Relaxed structures: InAlAsSb

Films of InAlAsSb with (11-20) faces were cut to different thicknesses. Each has the bulk's composition, and bare surfaces. Indices refer to the conventional cell of the ordered crystal (R3m). The in-plane lattice was held at the bulk's, and all atoms relaxed.

The (11-20) surface of InAlAsSb (R3m), 4.3 Å film, relaxed in PBEsol (GPAW):
8
Lattice="7.4555 -0.0001 0 -2.5112 7.0614 0 0 0 15.1686" pbc="T T F"
Sb 3.834 2.45 6.166
As -0.984 6.101 6.267
Al 3.465 0.08 7.313
In 6.065 3.727 7.293
In 7.321 0.196 7.876
Al 2.209 3.61 7.856
As 0.272 2.57 8.902
Sb 2.579 5.981 9.003

The (11-20) surface of InAlAsSb (R3m), 6.5 Å film, relaxed in PBEsol (GPAW):
12
Lattice="7.4555 -0.0001 0 -2.5112 7.0614 0 0 0 17.3372" pbc="T T F"
Sb 3.588 2.631 6.22
As -1.2 6.24 6.273
In 6.085 3.706 6.917
Al 3.447 0.096 6.967
As 0.261 2.567 8.669
Al 2.647 3.28 8.669
Sb 2.602 5.98 8.669
In -2.177 6.96 8.669
Al 3.447 0.096 10.37
In 6.085 3.706 10.421
Sb 3.588 2.631 11.117
As -1.2 6.24 11.064

The (11-20) surface of InAlAsSb (R3m), 8.7 Å film, relaxed in PBEsol (GPAW):
16
Lattice="7.4555 -0.0001 0 -2.5112 7.0614 0 0 0 19.5058" pbc="T T F"
Sb 3.604 2.621 6.159
As -1.2 6.236 6.269
Al 3.39 0.143 7.073
In 6.015 3.745 7.062
Al 2.546 3.365 8.497
In -2.291 7.025 8.548
As 0.206 2.608 8.743
Sb 2.524 6.032 8.768
Sb 3.78 2.502 10.738
As -1.05 6.139 10.763
In -1.036 3.494 10.958
Al 1.291 6.895 11.009
In 7.271 0.215 12.444
Al 2.135 3.674 12.433
As 0.055 2.705 13.236
Sb 2.348 6.152 13.346
